Relaxed structures: YAlO3

The outermost plane of O on both faces of a (11-20) film of YAlO3 was replaced by S or Se. The film has 40 atoms in its cell. They relaxed, at the in-plane lattice that an earlier step gave it.

A (11-20) film of YAlO3, about 11 Å thick (on the ordered crystal's own axes), relaxed in PBE (VASP):
40
Lattice="5.239 0.0003 0 -0.1338 7.4548 0 0 0 23.2037" pbc="T T F"
O 0.656 1.043 6.668
O 2.381 4.921 6.668
O 4.138 2.982 7.27
Y 1.518 2.982 7.428
Y 1.451 6.709 7.605
Al 4.372 1.188 7.693
Al 3.904 4.777 7.693
O 4.071 6.71 7.789
O 2.653 1.315 8.587
O 0.383 4.649 8.587
O -0.016 1.291 9.309
O 3.052 4.673 9.309
O 1.451 6.709 9.906
Y 4.071 6.71 10.175
Al 1.582 1.107 10.265
Y 4.138 2.982 10.332
Al 1.454 4.857 10.265
O 1.518 2.982 10.594
O 3.165 0.904 11.292
O 5.11 5.061 11.292
O 0.545 0.904 11.911
O 2.491 5.06 11.911
O 4.138 2.982 12.61
Al 4.202 1.107 12.938
Y 1.518 2.982 12.871
Al 4.073 4.857 12.938
Y 1.451 6.709 13.028
O 4.071 6.71 13.298
O 2.603 1.291 13.895
O 0.433 4.673 13.895
O 0.034 1.315 14.617
O 3.002 4.649 14.617
O 1.451 6.709 15.415
Al 1.752 1.187 15.511
Al 1.284 4.777 15.511
Y 4.071 6.71 15.598
Y 4.138 2.982 15.776
O 1.518 2.982 15.934
O 3.275 1.043 16.535
O 5 4.922 16.535

A (11-20) film of YAlO3, about 11 Å thick (on the ordered crystal's own axes), with S for the outermost O, relaxed in PBE (VASP):
40
Lattice="5.239 0.0003 0 -0.1338 7.4548 0 0 0 22.8666" pbc="T T F"
S 0.484 1.047 5.827
S 2.552 4.917 5.827
Y 1.518 2.982 7.333
Y 1.451 6.709 7.481
Al 4.252 1.141 7.594
O 4.138 2.982 7.552
Al 4.023 4.823 7.594
O 4.071 6.71 7.76
O 2.527 1.19 8.359
O 0.51 4.774 8.359
O 5.194 1.198 9.165
O 3.081 4.767 9.165
O 1.451 6.709 9.933
Al 1.556 1.114 10.109
Y 4.138 2.982 10.144
Al 1.48 4.85 10.109
Y 4.071 6.71 10.096
O 1.518 2.982 10.291
O 3.169 1.018 11.093
O 5.106 4.946 11.093
O 0.549 1.018 11.774
O 2.487 4.946 11.774
O 4.138 2.982 12.576
Y 1.518 2.982 12.723
Al 4.176 1.114 12.758
Al 4.1 4.85 12.758
Y 1.451 6.709 12.771
O 4.071 6.71 12.933
O 2.575 1.197 13.702
O 0.462 4.767 13.702
O 5.146 1.19 14.508
O 3.129 4.774 14.508
O 1.451 6.709 15.107
Al 1.633 1.141 15.272
O 1.518 2.982 15.315
Al 1.404 4.823 15.272
Y 4.071 6.71 15.386
Y 4.138 2.982 15.534
S 3.104 1.047 17.04
S -0.067 4.917 17.04

A (11-20) film of YAlO3, about 11 Å thick (on the ordered crystal's own axes), with Se for the outermost O, relaxed in PBE (VASP):
40
Lattice="5.239 0.0003 0 -0.1338 7.4548 0 0 0 22.8666" pbc="T T F"
Se 0.452 1.067 5.648
Se 2.584 4.897 5.648
Y 1.518 2.982 7.372
Y 1.451 6.709 7.471
Al 4.232 1.134 7.602
O 4.138 2.982 7.631
Al 4.043 4.831 7.602
O 4.071 6.71 7.766
O 2.509 1.166 8.353
O 0.528 4.798 8.353
O 5.189 1.174 9.168
O 3.086 4.79 9.168
O 1.451 6.709 9.981
Al 1.552 1.115 10.11
Y 4.138 2.982 10.139
Al 1.485 4.849 10.11
Y 4.071 6.71 10.111
O 1.518 2.982 10.241
O 3.168 1.046 11.089
O 5.107 4.918 11.089
O 0.549 1.046 11.777
O 2.487 4.918 11.777
O 4.138 2.982 12.626
Y 1.518 2.982 12.728
Al 4.171 1.115 12.756
Al 4.104 4.849 12.756
Y 1.451 6.709 12.755
O 4.071 6.71 12.885
O 2.569 1.174 13.699
O 0.467 4.79 13.699
O 5.128 1.166 14.514
O 3.147 4.798 14.514
O 1.451 6.709 15.101
O 1.518 2.982 15.235
Al 1.612 1.133 15.264
Al 1.424 4.831 15.264
Y 4.071 6.71 15.396
Y 4.138 2.982 15.495
Se 3.071 1.067 17.218
Se -0.035 4.897 17.218
